Relaxed structures: Mo2As3

Films of Mo2As3 were cut with (001) or (100) faces. Each has the bulk's composition, and bare surfaces. The in-plane lattice was held at the bulk's, and all atoms relaxed.

Mo2As3 (P21/m), relaxed in r2SCAN (VASP):
{"group": "P2_1/m", "cell": {"a": 6.349, "b": 3.299, "c": 9.038, "beta": 106.99}, "sites": [["As", "2e", 0.1208, 0.25, 0.6288], ["As", "2e", 0.2709, 0.75, 0.9504], ["As", "2e", 0.3485, 0.25, 0.2828], ["Mo", "2e", 0.0429, 0.75, 0.1401], ["Mo", "2e", 0.3104, 0.75, 0.4917]]}

Mo2As3 (P21/m), relaxed in PBEsol (VASP):
{"group": "P2_1/m", "cell": {"a": 6.281, "b": 3.216, "c": 8.989, "beta": 106.84}, "sites": [["As", "2e", 0.1212, 0.25, 0.6322], ["As", "2e", 0.2803, 0.75, 0.9489], ["As", "2e", 0.3562, 0.25, 0.2778], ["Mo", "2e", 0.0441, 0.75, 0.139], ["Mo", "2e", 0.3096, 0.75, 0.491]]}

The (001) surface of Mo2As3 (P21/m), 8.6 Å film, relaxed in r2SCAN (VASP):
10
Lattice="6.3491 0 0 0 3.2986 0 0 0 20.7301" pbc="T T F"
As 4.686 0.825 6.331
Mo 6.132 2.474 7.414
As 1.53 0.825 8.413
As 4.545 2.474 9.251
Mo 0.704 2.474 10.268
Mo 3.012 0.825 10.462
As 5.52 0.825 11.479
As 2.185 2.474 12.317
Mo 3.933 0.825 13.316
As 5.379 2.474 14.399

The (001) surface of Mo2As3 (P21/m), 8.6 Å film, relaxed in PBEsol (VASP):
10
Lattice="6.2806 0 0 0 3.2165 0 0 0 20.7301" pbc="T T F"
As 4.409 0.804 6.556
Mo 6.046 2.412 7.465
As 1.602 0.804 8.324
As 4.484 2.412 9.298
Mo 0.725 2.412 10.222
Mo 2.95 0.804 10.508
As 5.472 0.804 11.433
As 2.073 2.412 12.406
Mo 3.909 0.804 13.265
As 5.547 2.412 14.174

The (100) surface of Mo2As3 (P21/m), 12.0 Å film, relaxed in r2SCAN (VASP):
20
Lattice="3.2986 0 0 0 9.0393 0 0 0 23.2876" pbc="T T F"
As 2.474 5.207 6.78
As 0.825 8.203 6.896
As 2.474 1.66 7.709
Mo 0.825 3.47 7.771
Mo 0.825 6.271 8.524
Mo 2.474 8.515 8.851
As 0.825 4.192 10.045
Mo 2.474 2.297 10.327
As 2.474 6.55 10.43
As 0.825 0.373 10.606
As 2.474 3.183 12.681
As 0.825 6.046 12.858
Mo 0.825 1.26 12.961
As 2.474 8.403 13.243
Mo 0.825 4.08 14.437
Mo 2.474 6.324 14.764
Mo 2.474 0.086 15.517
As 0.825 1.897 15.579
As 2.474 4.392 16.392
As 0.825 7.388 16.507

The (100) surface of Mo2As3 (P21/m), 12.0 Å film, relaxed in PBEsol (VASP):
20
Lattice="3.2165 0 0 0 8.9887 0 0 0 23.2876" pbc="T T F"
As 2.412 5.286 6.77
As 0.804 8.121 6.841
As 2.412 1.707 7.717
Mo 0.804 3.529 7.833
Mo 0.804 6.279 8.571
Mo 2.412 8.512 8.823
As 0.804 4.239 10.127
Mo 2.412 2.314 10.333
As 2.412 6.613 10.492
As 0.804 0.369 10.601
As 2.412 3.167 12.687
As 0.804 5.912 12.796
Mo 0.804 1.222 12.954
As 2.412 8.286 13.161
Mo 0.804 4.013 14.464
Mo 2.412 6.246 14.717
Mo 2.412 0.008 15.455
As 0.804 1.829 15.57
As 2.412 4.404 16.447
As 0.804 7.239 16.518
